Crystal record: Zr2Ti2CrN5 (I4/mmm)

The starting structure is that of TiN (Fm-3m), with 1/5 of the Ti replaced by Cr and 2/5 of the Ti replaced by Zr in one ordered arrangement.

Structure relaxed by r2SCAN in our DFT code. Also run on that structure: the hybrid HSE06 (our DFT code). Relaxed separately: PBEsol (our DFT code) and the machine-learned potential MACE-MPA-0.

Computing times, on virtual CPUs of a shared AMD EPYC server
Method | k-points | One run
r2SCAN (our DFT code) | 9×9×9 | 1.9 min on 1 CPU
r2SCAN (VASP) | 9×9×9 | not given
PBEsol (our DFT code) | 9×9×9 | 62 s on 1 CPU
r2SCAN+rVV10 (our DFT code) | 9×9×9 | 78 s on 1 CPU
rMS-RPBEl (VASP) | 9×9×9 | not given
HSE06 (our DFT code) | 9×9×9 | 2.1 min on 16 CPUs
MACE-MPA-0 | n/a | under 1 s on 1 CPU
PBEsol+DMFT (w2dynamics) | 12×12×12 | not given
One run is the wall time to compute the 10-atom cell from scratch, at fixed geometry with those k-points, plus any analysis of its bands, orbitals and charges, which differs between methods. DMFT's k-points and times are for primitive cells, which can have fewer atoms, and one run covers its bands and all the iterations of its loop.

r2SCAN tends to overstate a metal's moments. HSE06 tends to make a metal's bands too wide and its moments too large, so a GGA is often nearer to measurement. The density of states is a broadened average over interpolated bands, and can be 20% or more from the value at the Fermi level itself. Bulk Zr2Ti2CrN5 was computed with parallel spins. At its relaxed geometry under PBEsol, the lower of two antiparallel starts ends within 15 meV per magnetic atom, so the true order is left open.

The crystal is tetragonal, I4/mmm (No. 139), with a = 3.119 Å, c = 21.879 Å. Its sites are N 4e (0, 0, 0.0990), 4e (0, 0, 0.2979), 2b (0, 0, 1/2); Ti 4e (0, 0, 0.2048); Cr 2a (0, 0, 0); Zr 4e (0, 0, 0.4000).

Formation energy (eV/atom): r2SCAN gives −1.653, PBEsol gives −1.574, MACE-MPA-0 gives −1.437
Spin moment per atom (μB): r2SCAN gives 0.29, HSE06 gives 0.29, PBEsol gives 0.25
Volume per atom (Å³): r2SCAN gives 10.64, PBEsol gives 10.35, MACE-MPA-0 gives 10.70
Bulk modulus (GPa): PBEsol gives 264, MACE-MPA-0 gives 251
Density of states at E_F (states/eV per atom): r2SCAN gives 0.39, HSE06 gives 0.31, PBEsol gives 0.38
Shear modulus (GPa): PBEsol gives 167, MACE-MPA-0 gives 118
Debye temperature from elasticity (K): PBEsol gives 773, MACE-MPA-0 gives 657

It has no band gap in r2SCAN, and the states at the Fermi level are mainly Ti d and Cr d. It has none in HSE06 either. Dynamical mean-field theory (PBEsol+DMFT in w2dynamics; U = 5.7 eV and J = 0.7 eV on Cr d; U = 4.6 eV and J = 0.57 eV on Ti d; a static U of 6 eV on N p) describes the paramagnet at 600 K. Such results depend on U and J, and some true Mott insulators stay metals. The paramagnet is a bad metal, in which d electrons of Cr scatter too strongly to form quasiparticles, so it has no mass enhancement. It has unscreened d moments of up to 3.0 μB.

At 0 K, PBEsol finds no imaginary vibration at the zone centre.